Crystal record: Hf3Zr2NiSn3 (P63/mcm)

The starting structure is that of Hf5NiSn3 (P63/mcm), with the Hf on one of its sites replaced by Zr.

Method
VASP relaxed the atoms and the lattice in PBE, with PBE PAW potentials (Ni_pv, Zr_sv, Sn_d, Hf_pv), a 520 eV cutoff, Gaussian smearing of 0.1 eV and 4×4×5 k-points along the computed cell's own vectors. The spins are collinear and spin–orbit coupling is left out, so no moment has an orbital part. An atom's moment is the part within a sphere round it, so the atoms' moments needn't add up to the cell's.

Computing times, on virtual CPUs of a shared server
Method | k-points | Work | Runs | Total CPU time
PBE (VASP) | 4×4×5 | 1 cell of 18 atoms, relaxed | 4 | 3.3 h
A total includes any relaxation, mostly from another method's geometry, and further runs for band edges, spin states, other properties or references, whose cells and meshes can differ.

The PBE formation energy is against the pure elements, each relaxed by the same method, and has no fitted corrections. In a test on known compounds, such values lay typically 0.05 eV per atom from measured enthalpies, and over 0.18 in one case of ten. It doesn't show whether the crystal is stable against other compounds.

Results
Property | Method and value
Net spin moment of the 18-atom cell | PBE gives 0.00 μB
Formation energy | PBE gives −0.486 eV/atom
Volume | PBE gives 20.79 Å³ per atom

In PBE the state given has no atom with a moment of 0.1 μB or more, and no gap or one of under 0.1 eV. Its spins started with sizes of 1.5 μB on Ni. The crystal was first relaxed from a start with parallel spins, and one other pattern of signs was then tried at that geometry. That ended with much the same moments as the first. An order that wasn't tried may lie lower. The relaxation kept the symmetry of the atoms and their starting spins. Any distortions of under 0.02 Å were then averaged out.

Structure
The crystal is hexagonal, P63/mcm (No. 193), with a = 8.609 Å, c = 5.829 Å. These and the sites are of the conventional cell, and the computed one has 18 atoms.

Element | Site | Position | Spin moment in PBE (μB)
Ni | 2b | 0, 0, 0 | 0.00
Zr | 4d | 1/3, 2/3, 0 | 0.00
Sn | 6g | 0, 0.6079, 1/4 | 0.00
Hf | 6g | 0, 0.2523, 1/4 | 0.00